Trigonal LaAuZn2 from first principles

This crystal was derived from LaPtZn2 (R3m) by replacing Pt by Au.

r2SCAN: meta-GGA DFT (our DFT code), gave the structure
PBEsol: plane-wave DFT (our DFT code), relaxed for itself

Computing times, on virtual CPUs of a shared AMD EPYC server
Method | k-points | One run
r2SCAN (our DFT code) | 10×10×10 | 57 s on 1 CPU
PBEsol (our DFT code) | 10×10×10 | 36 s on 1 CPU
rMS-RPBEl (VASP) | 10×10×10 | not given
rSCAN (GPAW) | 10×10×10 | not given
HSE06 (our DFT code) | 8×8×8 | 55 s on 4 CPUs
HSE12s (our DFT code) | 8×8×8 | 64 s on 4 CPUs
One run is the wall time to compute the 4-atom cell from scratch, at fixed geometry with those k-points, plus any analysis of its bands, orbitals and charges, which differs between methods.

The plasma energy is the unscreened one, from the bands' slopes on the Fermi surface, which was sampled on a fine grid of its own, and not on the k-mesh. It is not the plasmon's energy, which is shifted by transitions between bands. Among metals that have been measured, Drude fits to optical data mostly come within 10% of such values for simple and noble metals. They are up to about 40% lower for transition metals and their compounds, and lower still for strongly correlated ones. The mean over directions is a root mean square, and can be far from the value in any one direction: here the values in the basal plane and along c differ by a factor of up to 2.0. Spin-orbit coupling can matter with Au: in tests on metals with 5d elements, it lowered the plasma energy by 5% typically and 17% at most. The resistivity is only the part that phonons cause in a perfect, ordered crystal, by the Boltzmann equation with harmonic phonons and no thermal expansion. In tests, half of 74 compounds measured 1.1 to 2 times r2SCAN's value, or 1.2 to 2.1 times PBEsol's, in part from their defects. A quarter measured more, carbides often several times as much, and a few about a third less than was computed. Spin-orbit coupling is left out, and can matter with Au: in tests with Ta, W, Re, Ir and Pt, leaving it out put the resistivity 4 to 36% low. With a mean free path under about 3 nm a real metal's resistivity begins to saturate. That is left out, and may be why PBEsol puts titanium's and vanadium's about 25% high. Vanadium's is 60% high in r2SCAN, which makes its coupling too strong. The mean over directions is the inverse of the mean conductivity, and is near a polycrystal's value.

data_LaAuZn2
_symmetry_space_group_name_H-M 'R3m'
_symmetry_Int_Tables_number 160
_cell_length_a 4.414
_cell_length_b 4.414
_cell_length_c 15.486
_cell_angle_alpha 90
_cell_angle_beta 90
_cell_angle_gamma 120
loop_
_atom_site_label
_atom_site_fract_x
_atom_site_fract_y
_atom_site_fract_z
Zn1 0 0 0.5009
Zn2 0 0 0.1995
La1 0 0 0.9926
Au1 0 0 0.785

Property | r2SCAN | PBEsol
Formation energy (eV/atom) | −0.488 | −0.429
Volume per atom (Å³) | 21.78 | 21.01
Resistivity from phonons at 300 K (mean over directions), in μΩ cm | 87.3 | 68.3
Drude plasma energy (mean over directions), in eV | 4.64 | 4.49

It has no band gap in r2SCAN. It has none in HSE06 or HSE12s either.

At 0 K, r2SCAN finds no imaginary vibration in a supercell of 256 atoms.